Relaxed structures: K2ScRuO6

In K2ScRuO6, every K atom was replaced by Li, Na, Rb or Cs. Each began in the structure of K2ScRuO6, and the atoms and the lattice relaxed within its symmetry.

K2ScRuO6 (Fm-3m), relaxed in PBEsol (Quantum ESPRESSO):
{"group": "Fm-3m", "cell": {"a": 7.921}, "sites": [["K", "8c", 0.25, 0.25, 0.25], ["O", "24e", 0, 0, 0.2629], ["Ru", "4b", 0, 0, 0.5], ["Sc", "4a", 0, 0, 0]]}

K2ScRuO6 (Fm-3m), relaxed in LDA (VASP):
{"group": "Fm-3m", "cell": {"a": 7.846}, "sites": [["K", "8c", 0.25, 0.25, 0.25], ["O", "24e", 0, 0, 0.2626], ["Ru", "4b", 0, 0, 0.5], ["Sc", "4a", 0, 0, 0]]}

K2ScRuO6 (Fm-3m), relaxed in MS0 (VASP):
{"group": "Fm-3m", "cell": {"a": 7.993}, "sites": [["K", "8c", 0.25, 0.25, 0.25], ["O", "24e", 0, 0, 0.264], ["Ru", "4b", 0, 0, 0.5], ["Sc", "4a", 0, 0, 0]]}

Li2ScRuO6 (Fm-3m), unstable to distortion according to a learned potential, relaxed in LDA (VASP):
{"group": "Fm-3m", "cell": {"a": 7.709}, "sites": [["Li", "8c", 0.25, 0.25, 0.25], ["O", "24e", 0, 0, 0.2611], ["Ru", "4b", 0, 0, 0.5], ["Sc", "4a", 0, 0, 0]]}

Li2ScRuO6 (Fm-3m), unstable to distortion according to a learned potential, relaxed in r2SCAN (VASP):
{"group": "Fm-3m", "cell": {"a": 7.802}, "sites": [["Li", "8c", 0.25, 0.25, 0.25], ["O", "24e", 0, 0, 0.262], ["Ru", "4b", 0, 0, 0.5], ["Sc", "4a", 0, 0, 0]]}

Li2ScRuO6 (Fm-3m), unstable to distortion according to a learned potential, relaxed in MS0 (VASP):
{"group": "Fm-3m", "cell": {"a": 7.816}, "sites": [["Li", "8c", 0.25, 0.25, 0.25], ["O", "24e", 0, 0, 0.2621], ["Ru", "4b", 0, 0, 0.5], ["Sc", "4a", 0, 0, 0]]}

Na2ScRuO6 (Fm-3m), unstable to distortion according to a learned potential, relaxed in LDA (VASP):
{"group": "Fm-3m", "cell": {"a": 7.746}, "sites": [["Na", "8c", 0.25, 0.25, 0.25], ["O", "24e", 0, 0, 0.2615], ["Ru", "4b", 0, 0, 0.5], ["Sc", "4a", 0, 0, 0]]}

Na2ScRuO6 (Fm-3m), unstable to distortion according to a learned potential, relaxed in r2SCAN (VASP):
{"group": "Fm-3m", "cell": {"a": 7.842}, "sites": [["Na", "8c", 0.25, 0.25, 0.25], ["O", "24e", 0, 0, 0.2623], ["Ru", "4b", 0, 0, 0.5], ["Sc", "4a", 0, 0, 0]]}

Na2ScRuO6 (Fm-3m), unstable to distortion according to a learned potential, relaxed in MS0 (VASP):
{"group": "Fm-3m", "cell": {"a": 7.86}, "sites": [["Na", "8c", 0.25, 0.25, 0.25], ["O", "24e", 0, 0, 0.2625], ["Ru", "4b", 0, 0, 0.5], ["Sc", "4a", 0, 0, 0]]}

Rb2ScRuO6 (Fm-3m), relaxed in LDA (VASP):
{"group": "Fm-3m", "cell": {"a": 7.941}, "sites": [["O", "24e", 0, 0, 0.2638], ["Rb", "8c", 0.25, 0.25, 0.25], ["Ru", "4b", 0, 0, 0.5], ["Sc", "4a", 0, 0, 0]]}

Rb2ScRuO6 (Fm-3m), relaxed in r2SCAN (VASP):
{"group": "Fm-3m", "cell": {"a": 8.073}, "sites": [["O", "24e", 0, 0, 0.2651], ["Rb", "8c", 0.25, 0.25, 0.25], ["Ru", "4b", 0, 0, 0.5], ["Sc", "4a", 0, 0, 0]]}

Rb2ScRuO6 (Fm-3m), relaxed in MS0 (VASP):
{"group": "Fm-3m", "cell": {"a": 8.098}, "sites": [["O", "24e", 0, 0, 0.2653], ["Rb", "8c", 0.25, 0.25, 0.25], ["Ru", "4b", 0, 0, 0.5], ["Sc", "4a", 0, 0, 0]]}

Cs2ScRuO6 (Fm-3m), unstable to distortion according to a learned potential, relaxed in LDA (VASP):
{"group": "Fm-3m", "cell": {"a": 8.096}, "sites": [["Cs", "8c", 0.25, 0.25, 0.25], ["O", "24e", 0, 0, 0.2659], ["Ru", "4b", 0, 0, 0.5], ["Sc", "4a", 0, 0, 0]]}

Cs2ScRuO6 (Fm-3m), unstable to distortion according to a learned potential, relaxed in r2SCAN (VASP):
{"group": "Fm-3m", "cell": {"a": 8.247}, "sites": [["Cs", "8c", 0.25, 0.25, 0.25], ["O", "24e", 0, 0, 0.2675], ["Ru", "4b", 0, 0, 0.5], ["Sc", "4a", 0, 0, 0]]}

Cs2ScRuO6 (Fm-3m), unstable to distortion according to a learned potential, relaxed in MS0 (VASP):
{"group": "Fm-3m", "cell": {"a": 8.264}, "sites": [["Cs", "8c", 0.25, 0.25, 0.25], ["O", "24e", 0, 0, 0.2675], ["Ru", "4b", 0, 0, 0.5], ["Sc", "4a", 0, 0, 0]]}

Rb2ScRuO6 (Fm-3m), held on the lattice of K2ScRuO6, relaxed in PBEsol (Quantum ESPRESSO):
{"group": "Fm-3m", "cell": {"a": 7.921}, "sites": [["O", "24e", 0, 0, 0.2632], ["Rb", "8c", 0.25, 0.25, 0.25], ["Ru", "4b", 0, 0, 0.5], ["Sc", "4a", 0, 0, 0]]}

Rb2ScRuO6 (Fm-3m), held on the lattice of K2ScRuO6, relaxed in LDA (VASP):
{"group": "Fm-3m", "cell": {"a": 7.847}, "sites": [["O", "24e", 0, 0, 0.2629], ["Rb", "8c", 0.25, 0.25, 0.25], ["Ru", "4b", 0, 0, 0.5], ["Sc", "4a", 0, 0, 0]]}

Rb2ScRuO6 (Fm-3m), held on the lattice of K2ScRuO6, relaxed in r2SCAN (VASP):
{"group": "Fm-3m", "cell": {"a": 7.967}, "sites": [["O", "24e", 0, 0, 0.264], ["Rb", "8c", 0.25, 0.25, 0.25], ["Ru", "4b", 0, 0, 0.5], ["Sc", "4a", 0, 0, 0]]}

Rb2ScRuO6 (Fm-3m), held on the lattice of K2ScRuO6, relaxed in MS0 (VASP):
{"group": "Fm-3m", "cell": {"a": 7.994}, "sites": [["O", "24e", 0, 0, 0.2642], ["Rb", "8c", 0.25, 0.25, 0.25], ["Ru", "4b", 0, 0, 0.5], ["Sc", "4a", 0, 0, 0]]}
